Crystal record: Al4BiAsSb2 (R3m)

Al4BiAsSb2 was derived from Al4PAsSb2 (R3m; itself made from AlAs by substitution) by replacing P by Bi.

Our DFT code relaxed the cell in r2SCAN, with our DFT code's soft PAW datasets, plane waves to 500 eV, Gaussian smearing of 0.1 eV. A copy was also relaxed with the hybrid HSE06 (our DFT code) and PBEsol (our DFT code).

Computing times, on virtual CPUs of a shared AMD EPYC server
Method | k-points | One run
r2SCAN (our DFT code) | 7×7×7 | 1.8 min on 1 CPU
r2SCAN (VASP) | 7×7×7 | not given
PBEsol (our DFT code) | 7×7×7 | 70 s on 1 CPU
mBEEF (VASP) | 7×7×7 | not given
r2SCAN+D3(BJ) (VASP) | 7×7×7 | not given
HSE06 (our DFT code) | 7×7×7 | 94 s on 8 CPUs
SCAN0 (VASP) | 4×4×4 | not given
One run is the wall time to compute the 8-atom cell from scratch, at fixed geometry with those k-points, plus any analysis of its bands, orbitals and charges, which differs between methods. Semilocal runs correct the energies, forces and stresses of SCAN0 (VASP) for a coarse k-mesh, and a single run's time leaves them out.

Spin-orbit coupling is left out of the properties listed below, though the crystal holds Bi and Sb.

The crystal is trigonal (R3m). Its primitive cell in JSON:
{"lattice_angstrom": [[3.7349, -2.1563, 0.0], [0.0, -4.3127, 0.0], [-1.245, 2.1563, -14.1061]], "species": ["Al", "Al", "Al", "Al", "Bi", "As", "Sb", "Sb"], "fractional": [[0.0033, 0.0033, 0.0099], [0.2517, 0.2517, 0.7551], [0.5003, 0.5003, 0.501], [0.745, 0.745, 0.2351], [0.8098, 0.8098, 0.4293], [0.0617, 0.0617, 0.1852], [0.3148, 0.3148, 0.9444], [0.5634, 0.5634, 0.6901]]}

At 0 K, r2SCAN finds no imaginary vibration at the zone centre.

Property | Method and value
Band gap (eV) | r2SCAN gives 0.39, HSE06 gives 0.63, PBEsol gives 0.00
Formation energy (eV/atom) | r2SCAN gives −0.251, HSE06 gives −0.267, PBEsol gives −0.105
Volume per atom (Å³) | r2SCAN gives 28.40, HSE06 gives 28.30, PBEsol gives 28.19
Bulk modulus (GPa) | PBEsol gives 54

In r2SCAN the gap is direct; the valence edge is mainly Bi p; the conduction edge is mainly Al s and As s. SCAN0 typically makes a semiconductor's gap 0.7 eV too wide. The hybrid SCAN0 in the program VASP disagrees on the band gap, giving 1.53 eV.